Relaxed structures: Pd2AuIn2

The outermost plane of In on both faces of a (100) film of Pd2AuIn2 was replaced by Cu, Sn or Sb. The film has 15 atoms in its cell. They relaxed, at the in-plane lattice that an earlier step gave it.

A (100) film of Pd2AuIn2, about 11 Å thick (on the ordered crystal's own axes), relaxed in PBEsol (Quantum ESPRESSO):
15
Lattice="7.3719 0 0 0 3.2726 0 0 0 22.7652" pbc="T T F"
Pd 4.394 0 6.529
In 2.125 1.636 6.707
Au 7.361 0 7.568
In 5.162 1.636 8.551
Pd 2.875 0 8.806
Pd 6.405 0 10.322
In 1.316 1.636 10.252
Au 3.686 0 11.383
Pd 0.967 0 12.443
In 6.056 1.636 12.513
Pd 4.497 0 13.96
In 2.21 1.636 14.214
Au 0.011 0 15.198
In 5.247 1.636 16.058
Pd 2.978 0 16.236

A (100) film of Pd2AuIn2, about 11 Å thick (on the ordered crystal's own axes), with Cu for the outermost In, relaxed in PBEsol (Quantum ESPRESSO):
15
Lattice="7.3719 0 0 0 3.2726 0 0 0 22.7343" pbc="T T F"
Pd 4.242 0 6.458
Cu 2.247 1.636 6.976
Au 0.356 0 7.848
In 5.301 1.636 8.329
Pd 3.011 0 8.809
In 1.38 1.636 10.243
Pd 6.367 0 10.309
Au 3.686 0 11.367
Pd 1.004 0 12.425
In 5.992 1.636 12.492
Pd 4.361 0 13.925
In 2.071 1.636 14.405
Au 7.016 0 14.886
Cu 5.125 1.636 15.759
Pd 3.13 0 16.276

A (100) film of Pd2AuIn2, about 11 Å thick (on the ordered crystal's own axes), with Sn for the outermost In, relaxed in PBEsol (Quantum ESPRESSO):
15
Lattice="7.3719 0 0 0 3.2726 0 0 0 22.7343" pbc="T T F"
Pd 4.526 0 6.575
Sn 2.202 1.636 6.569
Au 0.006 0 7.621
In 5.095 1.636 8.629
Pd 2.804 0 8.753
In 1.282 1.636 10.213
Pd 6.378 0 10.34
Au 3.686 0 11.367
Pd 0.994 0 12.395
In 6.089 1.636 12.522
Pd 4.568 0 13.981
In 2.277 1.636 14.105
Au 7.366 0 15.113
Pd 2.846 0 16.159
Sn 5.17 1.636 16.166

A (100) film of Pd2AuIn2, about 11 Å thick (on the ordered crystal's own axes), with Sb for the outermost In, relaxed in PBEsol (Quantum ESPRESSO):
15
Lattice="7.3719 0 0 0 3.2726 0 0 0 22.7343" pbc="T T F"
Sb 2.348 1.636 6.558
Pd 4.656 0 6.656
Au 7.357 0 7.642
Pd 2.729 0 8.709
In 5.034 1.636 8.734
In 1.261 1.636 10.202
Pd 6.368 0 10.367
Au 3.686 0 11.367
Pd 1.004 0 12.367
In 6.111 1.636 12.532
Pd 4.643 0 14.025
In 2.338 1.636 14
Au 0.015 0 15.093
Pd 2.716 0 16.078
Sb 5.024 1.636 16.177
